Computed properties of MoNb2C (Cmcm)

This crystal was modelled from MoCr2C (Cmcm) by replacing Cr by Nb.

The geometry is from r2SCAN (VASP, 520 eV cutoff) under symmetry constraints. Single-point runs followed with LDA (VASP). Values from PBEsol (GPAW) and the machine-learned potential PET-OMat-S follow a separate relaxation.

Computing times, on virtual CPUs of a shared Intel Xeon server
Method | k-points | One run
r2SCAN (VASP) | 13×13×6 | not given
PBEsol (GPAW) | 13×13×6 | 3.8 min on 8 CPUs
LDA (VASP) | 13×13×6 | not given
PET-OMat-S | n/a | under 1 s on 1 CPU
One run is the wall time to compute the 8-atom cell from scratch, at fixed geometry with those k-points, plus any analysis of its bands, orbitals and charges, which differs between methods.

A machine-learned potential finds that this structure, once disturbed, distorts and gains at least 200 meV per atom. The formation energy's elemental references include diamond-cubic C. The density of states is a broadened average over interpolated bands, and can be 20% or more from the value at the Fermi level itself.

The crystal is orthorhombic, Cmcm (No. 63), with a = 3.072 Å, b = 10.153 Å, c = 7.235 Å. Its sites are C 4c (0, 0.2616, 1/4); Nb 8f (0, 0.6439, 0.061); Mo 4c (0, 0.0819, 3/4).

Formation energy (eV/atom): r2SCAN gives −0.072, PBEsol gives −0.078, PET-OMat-S gives −0.025
Volume per atom (Å³): r2SCAN gives 14.10, PBEsol gives 13.68, PET-OMat-S gives 14.24
Density of states at E_F (states/eV per atom): r2SCAN gives 0.57, PBEsol gives 0.70, LDA gives 0.70

It has no band gap in r2SCAN, and the states at the Fermi level are mainly Nb d and Mo d.

At 0 K, PET-OMat-S finds it unstable against strain.